Relaxed structures: MgCdSe2

In MgCdSe2, one Se atom in 18 (next to 3 Cd and 1 Mg) was replaced by Sb or I. All runs used one cell of 36 atoms, in which the atoms and the lattice relaxed.

MgCdSe2 (P3m1), relaxed in r2SCAN:
{"group": "P3m1", "cell": {"a": 4.281, "c": 6.95}, "sites": [["Cd", "1a", 0, 0, 0.4972], ["Mg", "1b", "1/3", "2/3", 0.0038], ["Se", "1a", 0, 0, 0.1149], ["Se", "1b", "1/3", "2/3", 0.6323]]}

MgCdSe2 (P3m1), relaxed in r2SCAN+rVV10:
{"group": "P3m1", "cell": {"a": 4.262, "c": 6.922}, "sites": [["Cd", "1a", 0, 0, 0.503], ["Mg", "1b", "1/3", "2/3", 0.9961], ["Se", "1a", 0, 0, 0.8851], ["Se", "1b", "1/3", "2/3", 0.3676]]}

Sb substituting for Se (next to 3 Cd and 1 Mg) in MgCdSe2 (P3m1), 1 in 18, spin-polarized, relaxed in r2SCAN:
{"group": "R3m", "cell": {"a": 12.843, "c": 21.098}, "sites": [["Cd", "9b", 0.2211, 0.4422, 0.6181], ["Cd", "9b", 0.2213, 0.4425, 0.276], ["Cd", "9b", 0.2219, 0.4439, 0.9461], ["Mg", "3a", 0, 0, 0.1119], ["Mg", "3a", 0, 0, 0.4429], ["Mg", "3a", 0, 0, 0.7636], ["Mg", "18c", 0.002, 0.3335, 0.4442], ["Sb", "3a", 0, 0, 0.8946], ["Se", "3a", 0, 0, 0.2349], ["Se", "3a", 0, 0, 0.566], ["Se", "9b", 0.2203, 0.4407, 0.4017], ["Se", "9b", 0.2213, 0.4427, 0.7435], ["Se", "9b", 0.2219, 0.4439, 0.0727], ["Se", "18c", 0.0018, 0.3348, 0.567]]}

Sb substituting for Se (next to 3 Cd and 1 Mg) in MgCdSe2 (P3m1), 1 in 18, spin-polarized, relaxed in PBE:
{"group": "R3m", "cell": {"a": 12.963, "c": 21.277}, "sites": [["Cd", "9b", 0.2212, 0.4424, 0.2761], ["Cd", "9b", 0.2214, 0.4427, 0.6178], ["Cd", "9b", 0.222, 0.4441, 0.946], ["Mg", "3a", 0, 0, 0.1117], ["Mg", "3a", 0, 0, 0.4431], ["Mg", "3a", 0, 0, 0.7634], ["Mg", "18c", 0.0017, 0.3334, 0.4441], ["Sb", "3a", 0, 0, 0.8942], ["Se", "3a", 0, 0, 0.2348], ["Se", "3a", 0, 0, 0.5662], ["Se", "9b", 0.2203, 0.4407, 0.402], ["Se", "9b", 0.2214, 0.4428, 0.7434], ["Se", "9b", 0.222, 0.4441, 0.0728], ["Se", "18c", 0.0016, 0.3348, 0.5671]]}

I substituting for Se (next to 3 Cd and 1 Mg) in MgCdSe2 (P3m1), 1 in 18, relaxed in r2SCAN:
{"group": "R3m", "cell": {"a": 12.949, "c": 21.082}, "sites": [["Cd", "9b", 0.2065, 0.413, 0.6174], ["Cd", "9b", 0.2183, 0.1091, 0.2806], ["Cd", "9b", 0.2212, 0.4425, 0.276], ["I", "3a", 0, 0, 0.8998], ["Mg", "3a", 0, 0, 0.1102], ["Mg", "3a", 0, 0, 0.445], ["Mg", "3a", 0, 0, 0.7621], ["Mg", "18c", 0.0003, 0.3322, 0.4434], ["Se", "3a", 0, 0, 0.2327], ["Se", "3a", 0, 0, 0.5682], ["Se", "9b", 0.2211, 0.4422, 0.404], ["Se", "9b", 0.2215, 0.1107, 0.4073], ["Se", "9b", 0.2217, 0.4434, 0.7411], ["Se", "18c", 0.0035, 0.3364, 0.8995]]}

I substituting for Se (next to 3 Cd and 1 Mg) in MgCdSe2 (P3m1), 1 in 18, relaxed in PBE:
{"group": "R3m", "cell": {"a": 13.073, "c": 21.257}, "sites": [["Cd", "9b", 0.2067, 0.4135, 0.6173], ["Cd", "9b", 0.2186, 0.1093, 0.2806], ["Cd", "9b", 0.2214, 0.4429, 0.276], ["I", "3a", 0, 0, 0.8995], ["Mg", "3a", 0, 0, 0.1102], ["Mg", "3a", 0, 0, 0.4448], ["Mg", "3a", 0, 0, 0.762], ["Mg", "18c", 0.0005, 0.3323, 0.4434], ["Se", "3a", 0, 0, 0.2329], ["Se", "3a", 0, 0, 0.568], ["Se", "9b", 0.2211, 0.4423, 0.404], ["Se", "9b", 0.2215, 0.1108, 0.4073], ["Se", "9b", 0.2216, 0.4433, 0.7412], ["Se", "18c", 0.0033, 0.3364, 0.8997]]}

I substituting for Se (next to 3 Cd and 1 Mg) in MgCdSe2 (P3m1), 1 in 18, relaxed in r2SCAN+rVV10:
{"group": "R3m", "cell": {"a": 12.886, "c": 20.999}, "sites": [["Cd", "9b", 0.2066, 0.4132, 0.9506], ["Cd", "9b", 0.218, 0.109, 0.6143], ["Cd", "9b", 0.2211, 0.4421, 0.6094], ["I", "3a", 0, 0, 0.2332], ["Mg", "3a", 0, 0, 0.0953], ["Mg", "3a", 0, 0, 0.4435], ["Mg", "3a", 0, 0, 0.7787], ["Mg", "18c", 0.0002, 0.3323, 0.7767], ["Se", "3a", 0, 0, 0.566], ["Se", "3a", 0, 0, 0.9018], ["Se", "9b", 0.221, 0.442, 0.7372], ["Se", "9b", 0.2214, 0.1107, 0.7408], ["Se", "9b", 0.2218, 0.4436, 0.0743], ["Se", "18c", 0.004, 0.3365, 0.2328]]}
